Relaxed structures: Mn2Co3Al

A uniaxial stress strained Mn2Co3Al along [001]. Positive strain is tensile. The atoms and the rest of the lattice relaxed, so that the only stress is the imposed one.

Mn2Co3Al (Cmmm), -1% uniaxial strain along [001], spin-polarized, relaxed in PBEsol (VASP):
{"group": "Cmmm", "cell": {"a": 3.967, "b": 11.909, "c": 2.813}, "sites": [["Al", "2a", 0, 0, 0], ["Co", "2c", 0, 0.5, 0.5], ["Co", "4j", 0, 0.1701, 0.5], ["Mn", "4i", 0, 0.3351, 0]]}

Mn2Co3Al (Cmmm), -0.5% uniaxial strain along [001], spin-polarized, relaxed in PBEsol (VASP):
{"group": "Cmmm", "cell": {"a": 3.959, "b": 11.888, "c": 2.828}, "sites": [["Al", "2a", 0, 0, 0], ["Co", "2c", 0, 0.5, 0.5], ["Co", "4j", 0, 0.1701, 0.5], ["Mn", "4i", 0, 0.3351, 0]]}

Mn2Co3Al (Cmmm), +0.5% uniaxial strain along [001], spin-polarized, relaxed in PBEsol (VASP):
{"group": "Cmmm", "cell": {"a": 3.945, "b": 11.845, "c": 2.856}, "sites": [["Al", "2a", 0, 0, 0], ["Co", "2c", 0, 0.5, 0.5], ["Co", "4j", 0, 0.1701, 0.5], ["Mn", "4i", 0, 0.3351, 0]]}

Mn2Co3Al (Cmmm), +1% uniaxial strain along [001], spin-polarized, relaxed in PBEsol (VASP):
{"group": "Cmmm", "cell": {"a": 3.938, "b": 11.824, "c": 2.87}, "sites": [["Al", "2a", 0, 0, 0], ["Co", "2c", 0, 0.5, 0.5], ["Co", "4j", 0, 0.1701, 0.5], ["Mn", "4i", 0, 0.3351, 0]]}

Mn2Co3Al (Cmmm), +1% uniaxial strain along [001], other dimensions held, spin-polarized, relaxed in PBEsol (VASP):
{"group": "Cmmm", "cell": {"a": 3.952, "b": 11.866, "c": 2.87}, "sites": [["Al", "2a", 0, 0, 0], ["Co", "2c", 0, 0.5, 0.5], ["Co", "4j", 0, 0.1701, 0.5], ["Mn", "4i", 0, 0.3351, 0]]}
